Relaxed structures: Hf2MoPd

Films of Hf2MoPd with (110) faces were cut to different thicknesses. Each has the bulk's composition, and bare surfaces. The in-plane lattice was held at the bulk's, and all atoms relaxed.

The (110) surface of Hf2MoPd (P4/mmm), 4.7 Å film, relaxed in r2SCAN:
8
Lattice="6.5441 0 0 0 4.6989 0 0 0 15.3333" pbc="T T F"
Hf 1.55 2.349 6.534
Hf 4.994 2.349 6.534
Mo 0 0 6.607
Pd 3.272 0 6.702
Pd 3.272 2.349 8.632
Mo 0 2.349 8.727
Hf 1.55 0 8.799
Hf 4.994 0 8.799

The (110) surface of Hf2MoPd (P4/mmm), 4.7 Å film, relaxed in PBEsol:
8
Lattice="6.4809 0 0 0 4.6661 0 0 0 15.3333" pbc="T T F"
Hf 1.556 2.333 6.486
Hf 4.925 2.333 6.486
Mo 0 0 6.718
Pd 3.24 0 6.732
Mo 0 2.333 8.615
Pd 3.24 2.333 8.602
Hf 1.556 0 8.847
Hf 4.925 0 8.847

The (110) surface of Hf2MoPd (P4/mmm), 7.0 Å film, relaxed in r2SCAN:
12
Lattice="6.5441 0 0 0 4.6989 0 0 0 17.6667" pbc="T T F"
Mo 0 0 6.529
Pd 3.272 0 6.605
Hf 1.574 2.349 6.551
Hf 4.97 2.349 6.551
Hf 1.579 0 8.833
Hf 4.966 0 8.833
Mo 0 2.349 8.833
Pd 3.272 2.349 8.833
Mo 0 0 11.137
Pd 3.272 0 11.062
Hf 1.574 2.349 11.116
Hf 4.97 2.349 11.116

The (110) surface of Hf2MoPd (P4/mmm), 7.0 Å film, relaxed in PBEsol:
12
Lattice="6.4809 0 0 0 4.6661 0 0 0 17.6667" pbc="T T F"
Mo 0 0 6.569
Pd 3.24 0 6.61
Hf 1.563 2.333 6.553
Hf 4.918 2.333 6.553
Hf 1.57 0 8.833
Hf 4.91 0 8.833
Mo 0 2.333 8.833
Pd 3.24 2.333 8.833
Mo 0 0 11.098
Pd 3.24 0 11.057
Hf 1.563 2.333 11.114
Hf 4.918 2.333 11.114

The (110) surface of Hf2MoPd (P4/mmm), 9.3 Å film, relaxed in r2SCAN:
16
Lattice="6.5441 0 0 0 4.6989 0 0 0 20" pbc="T T F"
Hf 1.564 2.349 6.538
Hf 4.98 2.349 6.538
Mo 0 0 6.568
Pd 3.272 0 6.62
Hf 1.59 0 8.818
Hf 4.954 0 8.818
Mo 0 2.349 8.82
Pd 3.272 2.349 8.805
Mo 0 0 11.18
Pd 3.272 0 11.195
Hf 1.59 2.349 11.182
Hf 4.954 2.349 11.182
Mo 0 2.349 13.432
Pd 3.272 2.349 13.38
Hf 1.564 0 13.462
Hf 4.98 0 13.462

The (110) surface of Hf2MoPd (P4/mmm), 9.3 Å film, relaxed in PBEsol:
16
Lattice="6.4809 0 0 0 4.6661 0 0 0 20" pbc="T T F"
Hf 1.553 2.333 6.542
Hf 4.928 2.333 6.542
Mo 0 0 6.623
Pd 3.24 0 6.637
Hf 1.58 0 8.832
Hf 4.901 0 8.832
Mo 0 2.333 8.822
Pd 3.24 2.333 8.801
Mo 0 0 11.178
Pd 3.24 0 11.199
Hf 1.58 2.333 11.168
Hf 4.901 2.333 11.168
Mo 0 2.333 13.377
Pd 3.24 2.333 13.363
Hf 1.553 0 13.458
Hf 4.928 0 13.458
